Relaxed structures: TiMoN2

In TiMoN2, one Mo atom in 8 was replaced by Nb or W. All runs used one cell of 32 atoms, in which the atoms and the lattice relaxed.

Nb substituting for Mo in TiMoN2 (P63/mmc), 1 in 8, relaxed in r2SCAN (VASP):
{"group": "P-6m2", "cell": {"a": 5.742, "c": 11.112}, "sites": [["Mo", "1b", 0, 0, 0.5], ["Mo", "3j", 0.5002, 0.0004, 0], ["Mo", "3k", 0.0002, 0.5001, 0.5], ["N", "2h", "1/3", "2/3", 0.3757], ["N", "2i", "2/3", "1/3", 0.1236], ["N", "6n", 0.1675, 0.335, 0.1247], ["N", "6n", 0.3336, 0.1668, 0.3757], ["Nb", "1a", 0, 0, 0], ["Ti", "2g", 0, 0, 0.2513], ["Ti", "6n", 0.0002, 0.5001, 0.2503]]}

Nb substituting for Mo in TiMoN2 (P63/mmc), 1 in 8, relaxed in PBEsol (Quantum ESPRESSO):
{"group": "P-6m2", "cell": {"a": 5.686, "c": 11.062}, "sites": [["Mo", "1b", 0, 0, 0.5], ["Mo", "3j", 0.5001, 0.0002, 0], ["Mo", "3k", 0.0001, 0.5, 0.5], ["N", "2h", "1/3", "2/3", 0.3768], ["N", "2i", "2/3", "1/3", 0.1229], ["N", "6n", 0.1678, 0.3357, 0.1242], ["N", "6n", 0.3335, 0.1667, 0.3767], ["Nb", "1a", 0, 0, 0], ["Ti", "2g", 0, 0, 0.2509], ["Ti", "6n", 0.0003, 0.5002, 0.2501]]}

W substituting for Mo in TiMoN2 (P63/mmc), 1 in 8, relaxed in r2SCAN (VASP):
{"group": "P-6m2", "cell": {"a": 5.723, "c": 11.128}, "sites": [["Mo", "1b", 0, 0, 0.5], ["Mo", "3j", 0.5004, 0.0008, 0], ["Mo", "3k", 0.0003, 0.5001, 0.5], ["N", "2h", "1/3", "2/3", 0.3757], ["N", "2i", "2/3", "1/3", 0.124], ["N", "6n", 0.1655, 0.331, 0.123], ["N", "6n", 0.3336, 0.1668, 0.3759], ["Ti", "2g", 0, 0, 0.2513], ["Ti", "6n", 0.5004, 0.0009, 0.2503], ["W", "1a", 0, 0, 0]]}

W substituting for Mo in TiMoN2 (P63/mmc), 1 in 8, relaxed in PBEsol (Quantum ESPRESSO):
{"group": "P-6m2", "cell": {"a": 5.669, "c": 11.074}, "sites": [["Mo", "1b", 0, 0, 0.5], ["Mo", "3j", 0.5003, 0.0007, 0], ["Mo", "3k", 0.0002, 0.5001, 0.5], ["N", "2h", "1/3", "2/3", 0.3766], ["N", "2i", "2/3", "1/3", 0.1235], ["N", "6n", 0.1658, 0.3317, 0.1228], ["N", "6n", 0.3336, 0.1668, 0.3767], ["Ti", "2g", 0, 0, 0.2511], ["Ti", "6n", 0.5003, 0.0006, 0.2502], ["W", "1a", 0, 0, 0]]}
